Relaxed structures from a DFT study of interstitial Ni in GaN (P63mc)

They can include metastable forms and reference structures, such as a clean host or a free molecule. Learned potentials proposed many of the starting structures, and made any amorphous part.

A periodic cell (Ga36N36Ni, charge +1, atomic moments summing to 0.9 μB), relaxed in r2SCAN:
73
Lattice="9.5516 0 0 4.7758 8.2719 0 0 0 10.3689" pbc="T T T"
Ni 4.81 8.254 1.515
N 3.206 1.831 1.937
N 6.341 1.832 1.934
N 9.545 1.881 1.927
N 4.773 4.544 1.933
N 7.955 4.573 1.937
N 11.143 4.574 1.939
N 6.424 7.294 1.926
N 9.551 7.333 1.938
N 12.696 7.316 1.944
Ga 4.772 0.894 2.585
Ga 3.176 3.654 2.586
Ga 6.37 3.656 2.584
Ga 9.544 3.694 2.589
Ga 7.988 6.389 2.592
Ga 11.121 6.401 2.593
Ga 1.702 0.968 2.698
Ga 7.839 0.953 2.686
Ga 4.757 6.275 2.691
N 4.783 0.908 4.533
N 3.19 3.665 4.534
N 6.372 3.664 4.532
N 9.557 3.669 4.534
N 7.968 6.42 4.535
N 11.152 6.424 4.534
N 1.607 0.913 4.591
N 7.955 0.916 4.582
N 4.782 6.407 4.585
Ga 3.211 1.838 5.202
Ga 6.352 1.839 5.202
Ga 9.556 1.843 5.192
Ga 4.782 4.556 5.206
Ga 7.962 4.583 5.178
Ga 11.152 4.586 5.177
Ga 6.386 7.334 5.194
Ga 9.558 7.345 5.176
Ga 12.731 7.338 5.195
N 3.19 1.823 7.137
N 6.357 1.824 7.136
N 9.549 1.827 7.132
N 4.774 4.564 7.138
N 7.954 4.574 7.12
N 11.147 4.578 7.121
N 6.37 7.33 7.134
N 9.553 7.337 7.12
N 12.732 7.334 7.133
Ga 1.594 0.904 7.748
Ga 7.951 0.906 7.747
Ga 9.551 3.672 7.749
Ga 4.773 6.407 7.747
Ga 7.971 6.41 7.748
Ga 4.774 0.897 7.773
Ga 3.179 3.658 7.774
Ga 6.369 3.658 7.774
Ga 11.136 6.413 7.755
N 1.602 0.908 9.701
N 4.777 0.904 9.724
N 7.949 0.915 9.695
N 3.184 3.66 9.724
N 6.374 3.662 9.723
N 9.556 3.692 9.697
N 4.782 6.398 9.693
N 7.991 6.404 9.695
N 11.135 6.413 9.705
Ga 3.186 1.824 10.349
Ga 6.366 1.825 10.345
Ga 9.549 1.872 10.273
Ga 4.778 4.574 10.343
Ga 6.412 7.307 10.27
Ga 12.714 7.323 10.29
Ga 7.962 4.58 10.353
Ga 11.15 4.583 10.354
Ga 9.558 7.342 10.353

A periodic cell (Ga36N36Ni, charge +2, net moment 2 μB), relaxed in HSE06:
73
Lattice="9.5516 0 0 4.7758 8.2719 0 0 0 10.3689" pbc="T T T"
Ga 3.19 1.855 0.022
Ga 6.356 1.854 0.023
Ga 4.772 4.598 0.023
Ga 7.944 4.599 0.005
Ga 11.148 4.598 0.004
Ga 9.546 7.374 0.004
Ni 14.314 8.271 0.962
N 9.545 1.801 1.933
N 6.324 7.382 1.933
N 12.76 7.378 1.932
N 3.188 1.852 1.968
N 6.345 1.853 1.969
N 4.767 4.585 1.969
N 7.948 4.599 1.952
N 11.136 4.599 1.951
N 9.542 7.361 1.951
Ga 4.766 0.929 2.615
Ga 3.178 3.681 2.615
Ga 6.356 3.681 2.616
Ga 9.542 3.692 2.598
Ga 7.959 6.434 2.597
Ga 11.125 6.434 2.598
Ga 1.659 0.969 2.687
Ga 7.874 0.97 2.687
Ga 4.767 6.35 2.688
N 9.547 3.677 4.534
N 7.948 6.448 4.534
N 11.147 6.448 4.534
N 1.593 0.932 4.595
N 4.773 0.937 4.558
N 7.951 0.932 4.594
N 3.187 3.683 4.558
N 6.357 3.683 4.559
N 4.772 6.438 4.595
Ga 3.193 1.856 5.223
Ga 6.351 1.855 5.224
Ga 9.547 1.855 5.21
Ga 4.772 4.591 5.224
Ga 7.949 4.602 5.169
Ga 11.145 4.602 5.168
Ga 6.369 7.359 5.21
Ga 9.547 7.371 5.168
Ga 12.726 7.36 5.21
N 7.941 4.595 7.114
N 11.144 4.595 7.113
N 9.542 7.37 7.113
N 3.175 1.844 7.172
N 6.361 1.843 7.174
N 9.543 1.848 7.166
N 4.767 4.605 7.174
N 6.363 7.357 7.167
N 12.723 7.356 7.167
Ga 9.543 3.711 7.718
Ga 7.976 6.425 7.717
Ga 11.109 6.425 7.716
Ga 1.584 0.926 7.773
Ga 4.768 0.923 7.788
Ga 7.953 0.925 7.776
Ga 3.173 3.684 7.788
Ga 6.361 3.684 7.788
Ga 4.767 6.442 7.776
N 4.773 0.928 9.745
N 3.18 3.688 9.745
N 6.364 3.687 9.745
N 9.545 3.776 9.677
N 8.032 6.396 9.676
N 11.058 6.396 9.674
N 1.567 0.917 9.774
N 7.981 0.913 9.78
N 4.771 6.477 9.782
Ga 9.551 2.029 10.245
Ga 6.524 7.277 10.242
Ga 12.567 7.27 10.239

A periodic cell (Ga36N36Ni, charge +1, net moment 1 μB), relaxed in HSE06:
73
Lattice="9.5516 0 0 4.7758 8.2719 0 0 0 10.3689" pbc="T T T"
Ni 0.033 0.052 1.501
N 3.228 1.858 1.941
N 6.351 1.857 1.938
N 9.559 1.912 1.919
N 4.788 4.565 1.937
N 7.97 4.599 1.939
N 11.158 4.6 1.941
N 6.42 7.321 1.93
N 12.723 7.331 1.942
N 9.565 7.356 1.943
Ga 4.789 0.916 2.59
Ga 3.192 3.684 2.589
Ga 6.385 3.683 2.588
Ga 9.56 3.715 2.588
Ga 7.993 6.418 2.587
Ga 11.136 6.423 2.59
Ga 1.737 0.987 2.701
Ga 7.841 0.975 2.688
Ga 4.78 6.304 2.678
N 4.793 0.929 4.538
N 3.203 3.683 4.538
N 6.384 3.683 4.537
N 9.57 3.689 4.532
N 7.98 6.442 4.532
N 11.162 6.442 4.532
N 1.623 0.934 4.59
N 7.965 0.935 4.582
N 4.795 6.427 4.577
Ga 3.223 1.859 5.212
Ga 6.364 1.858 5.208
Ga 9.568 1.862 5.188
Ga 4.794 4.581 5.205
Ga 7.975 4.603 5.175
Ga 11.164 4.604 5.176
Ga 6.396 7.351 5.19
Ga 9.57 7.363 5.176
Ga 12.744 7.354 5.189
N 3.204 1.846 7.145
N 6.37 1.846 7.142
N 9.564 1.847 7.13
N 4.788 4.587 7.139
N 7.965 4.597 7.118
N 11.163 4.599 7.119
N 6.383 7.353 7.131
N 9.566 7.362 7.12
N 12.746 7.354 7.129
Ga 1.608 0.924 7.748
Ga 7.966 0.925 7.745
Ga 9.565 3.696 7.74
Ga 4.788 6.428 7.746
Ga 7.984 6.432 7.745
Ga 11.149 6.433 7.749
Ga 4.788 0.919 7.78
Ga 3.194 3.681 7.779
Ga 6.382 3.681 7.777
N 1.612 0.928 9.704
N 4.791 0.924 9.731
N 7.966 0.932 9.696
N 3.198 3.682 9.73
N 6.387 3.683 9.728
N 9.569 3.724 9.688
N 4.792 6.424 9.695
N 8.003 6.427 9.694
N 11.142 6.431 9.7
Ga 6.383 1.845 10.349
Ga 9.562 1.909 10.26
Ga 4.792 4.598 10.349
Ga 6.425 7.326 10.274
Ga 12.719 7.336 10.284
Ga 3.198 1.844 10.351
Ga 7.974 4.604 10.354
Ga 11.163 4.606 10.355
Ga 9.57 7.361 10.356

A periodic cell (Ga36N36Ni), relaxed in HSE06:
73
Lattice="9.5516 0 0 4.7758 8.2719 0 0 0 10.3689" pbc="T T T"
Ni 0.163 0.09 1.613
N 3.232 1.862 1.939
N 6.345 1.852 1.938
N 9.47 1.961 1.925
N 4.778 4.562 1.936
N 7.974 4.601 1.941
N 11.152 4.598 1.942
N 6.431 7.207 1.922
N 12.686 7.318 1.941
N 9.56 7.356 1.942
Ga 4.793 0.914 2.584
Ga 7.879 0.962 2.642
Ga 3.19 3.69 2.583
Ga 6.386 3.685 2.574
Ga 9.556 3.714 2.592
Ga 4.775 6.335 2.642
Ga 7.995 6.416 2.591
Ga 11.133 6.425 2.584
Ga 1.731 1.003 2.686
N 4.793 0.927 4.537
N 3.201 3.685 4.537
N 6.385 3.684 4.53
N 9.569 3.693 4.542
N 7.983 6.439 4.542
N 11.155 6.439 4.536
N 1.634 0.943 4.591
N 7.961 0.932 4.567
N 4.789 6.425 4.567
Ga 3.227 1.862 5.21
Ga 6.372 1.856 5.193
Ga 9.564 1.856 5.171
Ga 4.794 4.587 5.192
Ga 7.973 4.602 5.178
Ga 11.161 4.604 5.179
Ga 6.39 7.353 5.17
Ga 9.569 7.362 5.179
Ga 12.744 7.356 5.173
N 6.37 1.847 7.133
N 9.562 1.845 7.118
N 3.21 1.85 7.141
N 4.787 4.588 7.131
N 7.966 4.596 7.122
N 11.161 4.599 7.125
N 6.381 7.353 7.117
N 9.566 7.362 7.125
N 12.742 7.353 7.119
Ga 1.608 0.925 7.74
Ga 7.967 0.923 7.746
Ga 4.785 6.433 7.744
Ga 4.791 0.921 7.781
Ga 3.195 3.684 7.781
Ga 6.381 3.681 7.776
Ga 9.564 3.686 7.753
Ga 7.977 6.435 7.752
Ga 11.153 6.436 7.763
N 1.622 0.934 9.677
N 4.792 0.926 9.729
N 7.959 0.931 9.685
N 3.199 3.683 9.729
N 6.385 3.684 9.725
N 9.569 3.702 9.695
N 4.787 6.423 9.683
N 7.993 6.433 9.694
N 11.154 6.438 9.709
Ga 3.193 1.841 10.348
Ga 9.56 1.869 10.312
Ga 6.4 7.34 10.311
Ga 12.746 7.356 10.333
Ga 6.386 1.845 10.353
Ga 4.792 4.605 10.352
Ga 7.979 4.605 10.359
Ga 11.157 4.605 10.356
Ga 9.568 7.357 10.356

A periodic cell (Ga36N36Ni, charge +4), relaxed in HSE06:
73
Lattice="9.5516 0 0 4.7758 8.2719 0 0 0 10.3689" pbc="T T T"
Ga 3.225 1.862 0.044
Ga 6.37 1.859 0.048
Ga 4.796 4.586 0.048
Ni 0.006 0.002 0.821
N 9.571 1.683 1.866
N 7.964 4.593 1.942
N 11.166 4.587 1.936
N 6.244 7.445 1.866
N 9.562 7.373 1.936
N 12.882 7.435 1.86
N 3.211 1.851 1.976
N 6.369 1.851 1.979
N 4.79 4.586 1.978
Ga 4.789 0.943 2.634
Ga 3.213 3.672 2.633
Ga 6.367 3.673 2.635
Ga 9.56 3.724 2.599
Ga 8.018 6.406 2.602
Ga 11.095 6.401 2.605
Ga 1.692 0.973 2.696
Ga 7.885 0.972 2.699
Ga 4.789 6.341 2.698
N 9.566 3.663 4.51
N 11.173 6.448 4.512
N 7.958 6.45 4.513
N 1.615 0.93 4.591
N 4.794 0.942 4.566
N 7.971 0.929 4.593
N 3.213 3.679 4.566
N 6.373 3.678 4.568
N 4.792 6.436 4.593
Ga 9.568 1.843 5.206
Ga 3.212 1.854 5.231
Ga 6.373 1.853 5.233
Ga 4.793 4.59 5.232
Ga 7.959 4.592 5.161
Ga 11.177 4.59 5.159
Ga 6.383 7.363 5.207
Ga 9.566 7.383 5.16
Ga 12.751 7.36 5.206
N 7.964 4.595 7.101
N 11.165 4.592 7.097
N 9.563 7.368 7.098
N 3.194 1.841 7.19
N 6.389 1.839 7.195
N 9.566 1.847 7.167
N 4.79 4.611 7.195
N 6.386 7.356 7.168
N 12.743 7.353 7.169
Ga 1.6 0.921 7.747
Ga 7.984 0.919 7.745
Ga 9.565 3.718 7.695
Ga 8.005 6.42 7.696
Ga 11.122 6.418 7.691
Ga 4.791 6.451 7.745
Ga 4.79 0.918 7.786
Ga 3.194 3.686 7.786
Ga 6.386 3.685 7.789
N 4.798 0.927 9.749
N 3.203 3.689 9.749
N 9.567 3.795 9.66
N 8.071 6.385 9.661
N 11.062 6.384 9.656
N 1.549 0.892 9.817
N 8.052 0.88 9.832
N 6.386 3.685 9.752
N 4.791 6.533 9.833
Ga 9.577 2.074 10.215
Ga 12.55 7.245 10.206
Ga 6.588 7.258 10.216
Ga 7.963 4.596 10.361
Ga 11.173 4.596 10.355
Ga 9.568 7.375 10.354

A periodic cell (Ga36N36Ni, charge +4), relaxed in HSE06:
73
Lattice="9.5516 0 0 4.7758 8.2719 0 0 0 10.3689" pbc="T T T"
Ga 3.212 1.837 0.024
Ga 6.38 1.837 0.024
Ga 4.796 4.583 0.024
Ga 7.971 4.585 0.009
Ga 11.17 4.586 0.007
Ga 9.571 7.353 0.006
Ni 4.792 8.264 0.981
N 9.569 1.783 1.939
N 6.351 7.366 1.937
N 12.784 7.365 1.937
N 3.216 1.839 1.971
N 6.368 1.839 1.97
N 4.792 4.569 1.971
N 7.973 4.583 1.957
N 11.162 4.584 1.956
N 9.568 7.347 1.955
Ga 4.793 0.911 2.61
Ga 3.202 3.664 2.611
Ga 6.381 3.663 2.612
Ga 9.569 3.674 2.594
Ga 7.986 6.417 2.596
Ga 11.15 6.417 2.597
Ga 1.689 0.952 2.685
Ga 7.897 0.953 2.684
Ga 4.791 6.333 2.683
N 9.573 3.66 4.536
N 7.972 6.434 4.538
N 11.172 6.434 4.538
N 1.62 0.917 4.596
N 4.797 0.921 4.559
N 7.975 0.917 4.595
N 3.211 3.669 4.56
N 6.382 3.668 4.561
N 4.797 6.424 4.595
Ga 3.222 1.841 5.222
Ga 6.382 1.84 5.223
Ga 9.575 1.839 5.211
Ga 4.8 4.58 5.223
Ga 7.981 4.589 5.17
Ga 11.172 4.59 5.171
Ga 6.396 7.345 5.213
Ga 12.754 7.346 5.212
Ga 9.576 7.352 5.171
N 7.966 4.583 7.112
N 11.166 4.583 7.114
N 9.566 7.355 7.114
N 3.2 1.832 7.169
N 6.382 1.831 7.171
N 9.566 1.834 7.164
N 4.791 4.59 7.171
N 6.385 7.342 7.166
N 12.747 7.343 7.165
Ga 9.564 3.691 7.732
Ga 7.994 6.409 7.732
Ga 11.133 6.41 7.731
Ga 1.604 0.908 7.78
Ga 4.788 0.902 7.798
Ga 7.974 0.906 7.78
Ga 3.192 3.666 7.799
Ga 6.382 3.666 7.799
Ga 4.787 6.425 7.786
N 4.795 0.912 9.749
N 3.2 3.673 9.749
N 6.388 3.673 9.749
N 9.568 3.76 9.681
N 8.054 6.383 9.681
N 11.087 6.385 9.681
N 1.588 0.902 9.775
N 8.003 0.9 9.777
N 4.794 6.461 9.783
Ga 9.573 2.012 10.24
Ga 6.544 7.259 10.244
Ga 12.597 7.258 10.246

A periodic cell (Ga36N36Ni, charge +2, net moment 2 μB), relaxed in DD-RSH-CAM:
73
Lattice="9.5516 0 0 4.7758 8.2719 0 0 0 10.3689" pbc="T T T"
Ga 3.187 1.853 0.022
Ga 6.356 1.852 0.022
Ga 4.771 4.598 0.022
Ga 7.945 4.599 0.007
Ga 11.147 4.6 0.006
Ga 9.546 7.372 0.006
Ni 9.54 0.002 0.946
N 9.544 1.804 1.931
N 6.325 7.38 1.931
N 12.76 7.378 1.93
N 3.189 1.852 1.969
N 6.344 1.853 1.969
N 4.767 4.584 1.969
N 7.948 4.6 1.954
N 11.137 4.6 1.954
N 9.543 7.361 1.954
Ga 4.767 0.93 2.614
Ga 3.179 3.68 2.614
Ga 6.355 3.68 2.615
Ga 9.543 3.69 2.598
Ga 7.957 6.437 2.598
Ga 11.13 6.437 2.598
Ga 1.661 0.97 2.687
Ga 7.872 0.971 2.688
Ga 4.767 6.348 2.689
N 9.548 3.676 4.538
N 7.947 6.449 4.538
N 11.149 6.449 4.538
N 1.593 0.932 4.596
N 4.772 0.938 4.559
N 7.951 0.932 4.596
N 3.187 3.683 4.559
N 6.357 3.683 4.56
N 4.772 6.438 4.597
Ga 3.192 1.855 5.221
Ga 6.351 1.855 5.222
Ga 9.547 1.854 5.212
Ga 4.771 4.591 5.223
Ga 7.949 4.602 5.165
Ga 11.146 4.601 5.165
Ga 6.368 7.36 5.212
Ga 9.547 7.371 5.165
Ga 12.727 7.36 5.213
N 7.942 4.596 7.112
N 11.143 4.595 7.112
N 9.542 7.369 7.111
N 3.174 1.843 7.172
N 6.36 1.843 7.174
N 9.543 1.848 7.171
N 4.767 4.603 7.174
N 6.363 7.356 7.171
N 12.722 7.356 7.172
Ga 9.543 3.713 7.715
Ga 7.978 6.424 7.715
Ga 11.107 6.424 7.713
Ga 1.584 0.926 7.776
Ga 4.767 0.922 7.786
Ga 7.951 0.926 7.777
Ga 3.173 3.684 7.786
Ga 6.362 3.684 7.787
Ga 4.768 6.44 7.777
N 4.772 0.926 9.745
N 3.177 3.689 9.746
N 6.366 3.688 9.746
N 9.546 3.781 9.675
N 8.037 6.394 9.674
N 11.057 6.395 9.672
N 1.559 0.912 9.781
N 7.987 0.91 9.784
N 4.771 6.482 9.786
Ga 9.549 2.038 10.239
Ga 6.531 7.27 10.236
Ga 12.562 7.266 10.233

A periodic cell (Ga36N36Ni), relaxed in DD-RSH-CAM:
73
Lattice="9.5516 0 0 4.7758 8.2719 0 0 0 10.3689" pbc="T T T"
Ni 0.168 0.093 1.608
N 6.345 1.849 1.941
N 3.221 1.856 1.942
N 9.47 1.96 1.921
N 4.776 4.563 1.939
N 7.972 4.6 1.941
N 11.151 4.597 1.943
N 6.431 7.208 1.918
N 12.689 7.32 1.946
N 9.559 7.355 1.943
Ga 4.79 0.914 2.583
Ga 7.886 0.962 2.639
Ga 3.189 3.687 2.582
Ga 6.385 3.684 2.573
Ga 9.554 3.713 2.588
Ga 4.778 6.341 2.639
Ga 7.993 6.415 2.588
Ga 11.135 6.426 2.583
Ga 1.716 0.994 2.684
N 4.792 0.928 4.537
N 3.201 3.684 4.537
N 6.384 3.684 4.531
N 9.569 3.692 4.54
N 7.983 6.439 4.54
N 11.155 6.439 4.537
N 1.633 0.942 4.592
N 7.961 0.932 4.566
N 4.789 6.426 4.566
Ga 3.225 1.861 5.21
Ga 6.372 1.855 5.193
Ga 9.563 1.856 5.171
Ga 4.793 4.588 5.192
Ga 7.973 4.602 5.176
Ga 11.161 4.604 5.178
Ga 6.389 7.352 5.17
Ga 9.569 7.362 5.178
Ga 12.744 7.356 5.174
N 6.371 1.846 7.134
N 9.562 1.845 7.119
N 3.211 1.85 7.142
N 4.787 4.589 7.132
N 7.966 4.596 7.121
N 11.162 4.6 7.125
N 6.381 7.353 7.118
N 9.567 7.362 7.125
N 12.743 7.354 7.12
Ga 1.609 0.926 7.74
Ga 7.968 0.923 7.749
Ga 4.785 6.434 7.747
Ga 4.791 0.921 7.782
Ga 3.196 3.684 7.781
Ga 6.381 3.681 7.776
Ga 9.564 3.687 7.751
Ga 7.978 6.435 7.75
Ga 11.153 6.437 7.763
N 1.622 0.935 9.678
N 4.793 0.927 9.731
N 7.963 0.93 9.69
N 3.2 3.684 9.73
N 6.385 3.684 9.726
N 9.57 3.705 9.693
N 4.788 6.427 9.688
N 7.995 6.432 9.693
N 11.155 6.439 9.71
Ga 3.193 1.842 10.349
Ga 9.562 1.873 10.311
Ga 6.404 7.341 10.31
Ga 12.745 7.356 10.337
Ga 6.388 1.845 10.354
Ga 4.792 4.607 10.354
Ga 7.979 4.605 10.358
Ga 11.158 4.606 10.355
Ga 9.569 7.357 10.355

A periodic cell (Ga36N36Ni, charge +4), relaxed in DD-RSH-CAM with forces of up to 0.16 eV/Å left:
73
Lattice="9.5516 0 0 4.7758 8.2719 0 0 0 10.3689" pbc="T T T"
Ga 6.383 1.848 0.018
Ga 3.212 1.851 0.013
Ga 4.796 4.597 0.018
Ni 0.007 0.005 0.932
N 9.562 1.795 1.928
N 7.971 4.598 1.947
N 11.157 4.594 1.944
N 6.338 7.38 1.923
N 9.562 7.359 1.942
N 12.783 7.376 1.929
N 3.207 1.848 1.963
N 6.367 1.848 1.966
N 4.788 4.581 1.964
Ga 4.782 0.923 2.599
Ga 3.197 3.671 2.6
Ga 6.372 3.672 2.603
Ga 9.558 3.68 2.587
Ga 7.971 6.429 2.586
Ga 11.137 6.425 2.587
Ga 1.673 0.961 2.673
Ga 7.894 0.958 2.677
Ga 4.783 6.349 2.675
N 4.795 0.939 4.546
N 3.211 3.682 4.548
N 9.569 3.673 4.526
N 7.967 6.449 4.524
N 11.169 6.447 4.525
N 1.616 0.933 4.586
N 7.974 0.93 4.59
N 6.379 3.682 4.55
N 4.793 6.439 4.588
Ga 3.221 1.86 5.219
Ga 6.383 1.858 5.222
Ga 9.577 1.855 5.214
Ga 4.804 4.602 5.224
Ga 7.982 4.61 5.167
Ga 11.18 4.609 5.166
Ga 6.396 7.367 5.212
Ga 9.579 7.378 5.164
Ga 12.756 7.364 5.214
N 7.965 4.596 7.102
N 11.166 4.595 7.1
N 9.566 7.369 7.099
N 3.198 1.842 7.16
N 6.389 1.841 7.164
N 9.567 1.847 7.165
N 4.791 4.604 7.165
N 6.384 7.356 7.16
N 12.745 7.354 7.162
Ga 9.559 3.704 7.721
Ga 7.989 6.421 7.719
Ga 11.122 6.418 7.719
Ga 1.603 0.921 7.782
Ga 4.783 0.919 7.79
Ga 7.969 0.917 7.784
Ga 3.189 3.677 7.791
Ga 6.377 3.676 7.794
Ga 4.783 6.438 7.787
N 4.798 0.929 9.738
N 3.203 3.69 9.738
N 6.39 3.687 9.742
N 9.569 3.779 9.669
N 8.055 6.397 9.667
N 11.078 6.395 9.668
N 1.583 0.915 9.777
N 8.015 0.907 9.786
N 4.789 6.482 9.783
Ga 9.576 2.033 10.23
Ga 6.548 7.275 10.236
Ga 12.586 7.263 10.234
Ga 7.972 4.602 10.366
Ga 11.171 4.599 10.364
Ga 9.568 7.373 10.362

A periodic cell (Ga36N36Ni, charge +4, net moment 4 μB), relaxed in DD-RSH-CAM:
73
Lattice="9.5516 0 0 4.7758 8.2719 0 0 0 10.3689" pbc="T T T"
Ga 3.209 1.834 0.025
Ga 6.38 1.834 0.026
Ga 4.794 4.582 0.025
Ga 7.971 4.584 0.007
Ga 11.169 4.585 0.007
Ga 9.57 7.351 0.005
Ni 4.792 8.262 0.955
N 9.568 1.789 1.938
N 6.354 7.364 1.937
N 12.784 7.365 1.936
N 3.214 1.837 1.975
N 6.369 1.838 1.975
N 4.792 4.569 1.976
N 7.974 4.584 1.956
N 11.162 4.586 1.956
N 9.568 7.347 1.955
Ga 4.793 0.911 2.605
Ga 3.202 3.664 2.605
Ga 6.383 3.664 2.605
Ga 9.571 3.67 2.589
Ga 7.982 6.421 2.591
Ga 11.157 6.422 2.592
Ga 1.688 0.953 2.686
Ga 7.899 0.955 2.686
Ga 4.793 6.333 2.686
N 9.573 3.66 4.538
N 7.972 6.435 4.538
N 11.174 6.435 4.538
N 1.62 0.917 4.599
N 4.797 0.924 4.56
N 7.976 0.918 4.599
N 3.213 3.668 4.559
N 6.38 3.667 4.56
N 4.798 6.424 4.599
Ga 3.221 1.841 5.226
Ga 6.384 1.839 5.226
Ga 9.577 1.84 5.216
Ga 4.801 4.582 5.227
Ga 7.983 4.591 5.167
Ga 11.175 4.593 5.167
Ga 6.398 7.346 5.216
Ga 12.754 7.347 5.216
Ga 9.578 7.353 5.167
N 7.965 4.583 7.109
N 11.167 4.583 7.11
N 9.566 7.356 7.11
N 3.197 1.83 7.174
N 6.385 1.83 7.174
N 9.566 1.836 7.171
N 4.791 4.592 7.175
N 6.387 7.342 7.171
N 12.745 7.342 7.171
Ga 9.564 3.694 7.726
Ga 7.995 6.409 7.725
Ga 11.13 6.408 7.725
Ga 1.601 0.906 7.789
Ga 4.787 0.902 7.797
Ga 7.975 0.905 7.788
Ga 3.191 3.664 7.798
Ga 6.381 3.664 7.799
Ga 4.786 6.427 7.791
N 4.794 0.911 9.749
N 3.199 3.673 9.749
N 6.388 3.674 9.75
N 9.568 3.765 9.676
N 8.059 6.38 9.675
N 11.082 6.381 9.676
N 1.582 0.897 9.786
N 8.007 0.897 9.786
N 4.794 6.465 9.79
Ga 9.57 2.022 10.236
Ga 6.553 7.25 10.239
Ga 12.586 7.251 10.239

A periodic cell (Ga36N36Ni, charge +1, net moment 1 μB), relaxed in HSE06:
73
Lattice="9.5516 0 0 4.7758 8.2719 0 0 0 10.3689" pbc="T T T"
Ga 3.186 1.836 0.007
Ni 0.064 0.041 1.202
N 6.361 1.853 1.947
N 4.788 4.577 1.945
N 7.974 4.604 1.943
N 11.169 4.615 1.945
N 9.581 7.361 1.945
N 3.206 1.848 1.955
N 9.552 1.909 1.966
N 6.419 7.318 1.964
N 12.772 7.37 1.957
Ga 4.787 0.924 2.597
Ga 3.196 3.679 2.596
Ga 6.385 3.684 2.591
Ga 9.569 3.726 2.602
Ga 8.007 6.425 2.6
Ga 11.164 6.444 2.591
Ga 1.672 0.966 2.671
Ga 7.903 0.986 2.665
Ga 4.805 6.348 2.664
N 4.789 0.931 4.544
N 3.202 3.679 4.543
N 6.385 3.684 4.537
N 9.573 3.694 4.545
N 7.985 6.443 4.543
N 11.17 6.448 4.533
N 1.611 0.929 4.582
N 7.97 0.937 4.58
N 4.798 6.43 4.579
Ga 3.208 1.85 5.208
Ga 6.368 1.856 5.199
Ga 9.569 1.862 5.193
Ga 4.793 4.582 5.197
Ga 7.973 4.603 5.175
Ga 11.169 4.608 5.175
Ga 6.396 7.355 5.193
Ga 9.576 7.367 5.175
Ga 12.752 7.361 5.188
N 6.364 1.845 7.139
N 9.561 1.847 7.144
N 4.784 4.58 7.136
N 7.963 4.595 7.12
N 11.162 4.6 7.121
N 6.382 7.35 7.143
N 9.567 7.361 7.122
N 12.747 7.355 7.135
N 3.185 1.834 7.155
Ga 7.958 0.927 7.747
Ga 9.563 3.699 7.735
Ga 4.785 6.418 7.742
Ga 7.987 6.428 7.737
Ga 11.149 6.433 7.744
Ga 1.592 0.915 7.775
Ga 4.781 0.92 7.779
Ga 3.19 3.674 7.779
Ga 6.378 3.678 7.777
N 4.777 0.923 9.732
N 7.95 0.94 9.701
N 3.189 3.669 9.731
N 6.384 3.68 9.729
N 9.569 3.742 9.689
N 4.791 6.4 9.693
N 8.024 6.415 9.691
N 11.139 6.429 9.701
N 1.58 0.909 9.76
Ga 9.53 1.96 10.268
Ga 6.455 7.268 10.268
Ga 12.703 7.325 10.265
Ga 6.365 1.845 10.363
Ga 4.784 4.58 10.362
Ga 7.969 4.6 10.364
Ga 11.17 4.607 10.365
Ga 9.575 7.366 10.365

A periodic cell (Ga36N36Ni, charge +1, net moment 1 μB), relaxed in DD-RSH-CAM:
73
Lattice="9.5516 0 0 4.7758 8.2719 0 0 0 10.3689" pbc="T T T"
Ga 3.192 1.838 0.002
Ni 0.033 0.041 1.166
N 4.787 4.572 1.949
N 7.971 4.605 1.948
N 11.164 4.612 1.948
N 9.574 7.359 1.947
N 3.203 1.843 1.958
N 6.362 1.849 1.953
N 9.55 1.914 1.962
N 6.409 7.316 1.962
N 12.755 7.352 1.964
Ga 4.787 0.923 2.593
Ga 3.194 3.678 2.591
Ga 6.384 3.681 2.588
Ga 9.569 3.725 2.6
Ga 8.001 6.43 2.595
Ga 11.162 6.444 2.588
Ga 1.665 0.965 2.67
Ga 7.907 0.988 2.668
Ga 4.804 6.344 2.663
N 4.792 0.932 4.545
N 3.203 3.68 4.543
N 6.386 3.683 4.54
N 7.981 6.445 4.546
N 11.168 6.448 4.54
N 1.61 0.93 4.582
N 7.975 0.937 4.581
N 9.573 3.692 4.551
N 4.799 6.43 4.581
Ga 3.211 1.852 5.203
Ga 6.369 1.855 5.199
Ga 9.569 1.862 5.199
Ga 4.793 4.582 5.196
Ga 7.971 4.604 5.17
Ga 11.17 4.608 5.17
Ga 6.394 7.355 5.195
Ga 9.574 7.367 5.17
Ga 12.752 7.359 5.187
N 6.371 1.841 7.144
N 4.786 4.581 7.141
N 7.964 4.597 7.12
N 11.162 4.599 7.121
N 6.382 7.352 7.149
N 9.566 7.36 7.121
N 12.748 7.355 7.14
N 3.189 1.835 7.153
N 9.562 1.848 7.154
Ga 9.565 3.706 7.732
Ga 4.787 6.42 7.746
Ga 7.989 6.429 7.736
Ga 11.147 6.433 7.738
Ga 1.599 0.918 7.775
Ga 4.785 0.919 7.774
Ga 7.964 0.924 7.756
Ga 3.191 3.676 7.773
Ga 6.382 3.678 7.773
N 4.784 0.925 9.731
N 7.968 0.932 9.723
N 3.192 3.672 9.731
N 6.388 3.679 9.73
N 9.569 3.753 9.687
N 4.794 6.408 9.705
N 8.023 6.416 9.692
N 11.131 6.425 9.696
N 1.585 0.914 9.758
Ga 9.545 1.975 10.262
Ga 6.459 7.275 10.267
Ga 12.69 7.307 10.266
Ga 6.372 1.844 10.364
Ga 4.787 4.579 10.36
Ga 7.967 4.603 10.365
Ga 11.17 4.607 10.364
Ga 9.573 7.366 10.363
